Relaxed structures: CdSiAs2

In CdSiAs2, every Si atom was replaced by Ge, Sn or Pb. Each began in the structure of CdSiAs2, and the atoms and the lattice relaxed within its symmetry.

CdSiAs2 (Amm2), relaxed in r2SCAN (VASP):
{"group": "Amm2", "cell": {"a": 8.252, "b": 8.176, "c": 11.753}, "sites": [["As", "2a", 0, 0, 0.3639], ["As", "2a", 0, 0, 0.8554], ["As", "2b", 0.5, 0, 0.4001], ["As", "2b", 0.5, 0, 0.8914], ["As", "8f", 0.2347, 0.2385, 0.6235], ["Cd", "4c", 0.237, 0, 0.9975], ["Cd", "4e", 0.5, 0.2385, 0.7554], ["Si", "4c", 0.2446, 0, 0.5074], ["Si", "4d", 0, 0.2283, 0.7371]]}

CdGeAs2 (Amm2), relaxed in r2SCAN (VASP):
{"group": "Amm2", "cell": {"a": 8.388, "b": 8.294, "c": 11.928}, "sites": [["As", "2a", 0, 0, 0.3652], ["As", "2a", 0, 0, 0.8609], ["As", "2b", 0.5, 0, 0.3925], ["As", "2b", 0.5, 0, 0.8906], ["As", "8f", 0.2405, 0.2445, 0.6243], ["Cd", "4c", 0.2398, 0, 0.9959], ["Cd", "4e", 0.5, 0.2364, 0.7559], ["Ge", "4c", 0.2461, 0, 0.5064], ["Ge", "4d", 0, 0.2325, 0.7387]]}

CdGeAs2 (Amm2), relaxed in PBEsol (VASP):
{"group": "Amm2", "cell": {"a": 8.348, "b": 8.254, "c": 11.884}, "sites": [["As", "2a", 0, 0, 0.365], ["As", "2a", 0, 0, 0.8618], ["As", "2b", 0.5, 0, 0.3903], ["As", "2b", 0.5, 0, 0.8913], ["As", "8f", 0.2427, 0.2457, 0.6245], ["Cd", "4c", 0.2389, 0, 0.9964], ["Cd", "4e", 0.5, 0.2363, 0.756], ["Ge", "4c", 0.2459, 0, 0.5054], ["Ge", "4d", 0, 0.2341, 0.739]]}

CdSnAs2 (Amm2), relaxed in r2SCAN (VASP):
{"group": "Amm2", "cell": {"a": 8.702, "b": 8.619, "c": 12.251}, "sites": [["As", "2a", 0, 0, 0.3699], ["As", "2a", 0, 0, 0.8752], ["As", "2b", 0.5, 0, 0.3772], ["As", "2b", 0.5, 0, 0.8837], ["As", "8f", 0.2518, 0.2437, 0.1248], ["Cd", "4c", 0.2515, 0, 0.9912], ["Cd", "4e", 0.5, 0.2343, 0.7577], ["Sn", "4c", 0.2546, 0, 0.5073], ["Sn", "4d", 0, 0.2355, 0.7411]]}

CdSnAs2 (Amm2), relaxed in PBEsol (VASP):
{"group": "Amm2", "cell": {"a": 8.657, "b": 8.567, "c": 12.205}, "sites": [["As", "2a", 0, 0, 0.3701], ["As", "2a", 0, 0, 0.8764], ["As", "2b", 0.5, 0, 0.3748], ["As", "2b", 0.5, 0, 0.8844], ["As", "8f", 0.2542, 0.2422, 0.1251], ["Cd", "4c", 0.2507, 0, 0.9919], ["Cd", "4e", 0.5, 0.2345, 0.7574], ["Sn", "4c", 0.2546, 0, 0.5065], ["Sn", "4d", 0, 0.2361, 0.7411]]}

CdPbAs2 (Amm2), relaxed in PBEsol (VASP):
{"group": "Amm2", "cell": {"a": 8.791, "b": 8.72, "c": 12.37}, "sites": [["As", "2a", 0, 0, 0.3727], ["As", "2a", 0, 0, 0.8835], ["As", "2b", 0.5, 0, 0.3648], ["As", "2b", 0.5, 0, 0.8821], ["As", "8f", 0.2614, 0.2357, 0.1259], ["Cd", "4c", 0.2538, 0, 0.9912], ["Cd", "4e", 0.5, 0.2341, 0.7576], ["Pb", "4c", 0.2591, 0, 0.5058], ["Pb", "4d", 0, 0.238, 0.7421]]}

CdGeAs2 (Amm2), held on the lattice of CdSiAs2, relaxed in r2SCAN (VASP):
{"group": "Amm2", "cell": {"a": 8.252, "b": 8.175, "c": 11.753}, "sites": [["As", "2a", 0, 0, 0.3646], ["As", "2a", 0, 0, 0.8612], ["As", "2b", 0.5, 0, 0.3913], ["As", "2b", 0.5, 0, 0.8908], ["As", "8f", 0.2412, 0.2445, 0.6243], ["Cd", "4c", 0.239, 0, 0.9969], ["Cd", "4e", 0.5, 0.2372, 0.7557], ["Ge", "4c", 0.2457, 0, 0.5055], ["Ge", "4d", 0, 0.2332, 0.7393]]}

CdGeAs2 (Amm2), held on the lattice of CdSiAs2, relaxed in PBEsol (VASP):
{"group": "Amm2", "cell": {"a": 8.204, "b": 8.142, "c": 11.723}, "sites": [["As", "2a", 0, 0, 0.3639], ["As", "2a", 0, 0, 0.8617], ["As", "2b", 0.5, 0, 0.3888], ["As", "2b", 0.5, 0, 0.8927], ["As", "8f", 0.2438, 0.2452, 0.6244], ["Cd", "4c", 0.2372, 0, 0.9979], ["Cd", "4e", 0.5, 0.236, 0.7564], ["Ge", "4c", 0.2453, 0, 0.5042], ["Ge", "4d", 0, 0.2344, 0.7391]]}
